PtAu5Ag4 (P4/mmm)

The starting structure is a calculated one from the Alexandria database (agm006111639).

How was it computed?
We optimised the atoms and lattice with plane-wave r2SCAN in our DFT code, keeping the symmetry. For comparison we relaxed it with PBEsol (our DFT code) and the machine-learned potential PET-OMat-S.

Computing times, on virtual CPUs of a shared AMD EPYC server
Method | k-points | One run
r2SCAN (our DFT code) | 11×11×2 | 71 s on 1 CPU
r2SCAN (VASP) | 11×11×2 | not given
PBEsol (our DFT code) | 11×11×2 | 47 s on 1 CPU
HSE06 (our DFT code) | 10×10×2 | 39 s on 8 CPUs
PET-OMat-S | n/a | under 1 s on 1 CPU
One run is the wall time to compute the 10-atom cell from scratch, at fixed geometry with those k-points, plus any analysis of its bands, orbitals and charges, which differs between methods.

The density of states is a broadened average over interpolated bands, and can be 20% or more from the value at the Fermi level itself.

Where are the atoms?
data_PtAu5Ag4
_symmetry_space_group_name_H-M 'P4/mmm'
_symmetry_Int_Tables_number 123
_cell_length_a 2.868
_cell_length_b 2.868
_cell_length_c 20.839
_cell_angle_alpha 90
_cell_angle_beta 90
_cell_angle_gamma 90
loop_
_atom_site_label
_atom_site_fract_x
_atom_site_fract_y
_atom_site_fract_z
Ag1 0 0 0.1964
Ag2 0 0 0.3989
Pt1 0 0 0
Au1 0.5 0.5 0.5
Au2 0.5 0.5 0.0963
Au3 0.5 0.5 0.2977

What does the calculation predict?
Property | Method and value
Formation energy (eV/atom) | r2SCAN gives −0.059, PBEsol gives −0.041, PET-OMat-S gives −0.054
Volume per atom (Å³) | r2SCAN gives 17.14, PBEsol gives 16.60, PET-OMat-S gives 17.53
Bulk modulus (GPa) | PBEsol gives 159, PET-OMat-S gives 121
Density of states at E_F (states/eV per atom) | r2SCAN gives 0.28, PBEsol gives 0.30
Highest phonon at Γ (cm⁻¹) | PBEsol gives 168, PET-OMat-S gives 154

It has no band gap in r2SCAN. It has none in HSE06 either.

What is known of its stability?
At 0 K, PBEsol finds no imaginary vibration at the zone centre.